Relaxed structures: Mo3Al

One point defect at a time was put into Mo3Al: Mo vacancy; Al-on-Mo antisite; Al vacancy. The perfect cell has 32 atoms. Its lattice was held, and the atoms relaxed.

Mo3Al (Pm-3n), relaxed in PBE (VASP):
{"group": "Pm-3n", "cell": {"a": 4.968}, "sites": [["Al", "2a", 0, 0, 0], ["Mo", "6d", 0, 0.25, 0.5]]}

A neutral Mo vacancy in Mo3Al (Pm-3n), 32-atom cell, relaxed in PBE (VASP):
{"group": "I-4m2", "cell": {"a": 9.936, "c": 9.936}, "sites": [["Al", "8i", 0, 0.2444, 0.1204], ["Al", "8i", 0, 0.248, 0.6228], ["Mo", "2b", 0, 0, 0.5], ["Mo", "2c", 0, 0.5, 0.25], ["Mo", "2d", 0, 0.5, 0.75], ["Mo", "4e", 0, 0, 0.2424], ["Mo", "4f", 0, 0.5, 0.0006], ["Mo", "16j", 0.1246, 0.2533, 0.8712], ["Mo", "16j", 0.125, 0.2513, 0.3737]]}

A neutral Al-on-Mo antisite in Mo3Al (Pm-3n), 32-atom cell, relaxed in PBE (VASP):
{"group": "I-4m2", "cell": {"a": 9.936, "c": 9.936}, "sites": [["Al", "2a", 0, 0, 0], ["Al", "8i", 0, 0.2487, 0.1241], ["Al", "8i", 0, 0.2502, 0.6234], ["Mo", "2b", 0, 0, 0.5], ["Mo", "2c", 0, 0.5, 0.25], ["Mo", "2d", 0, 0.5, 0.75], ["Mo", "4e", 0, 0, 0.2538], ["Mo", "4f", 0, 0.5, 0.0001], ["Mo", "16j", 0.1242, 0.2501, 0.374], ["Mo", "16j", 0.1255, 0.2492, 0.8738]]}

A neutral Al vacancy in Mo3Al (Pm-3n), 32-atom cell, relaxed in PBE (VASP):
{"group": "Im-3", "cell": {"a": 9.936}, "sites": [["Al", "6b", 0, 0, 0.5], ["Al", "8c", 0.25, 0.25, 0.25], ["Mo", "24g", 0, 0.2455, 0.1233], ["Mo", "24g", 0, 0.2502, 0.3748]]}
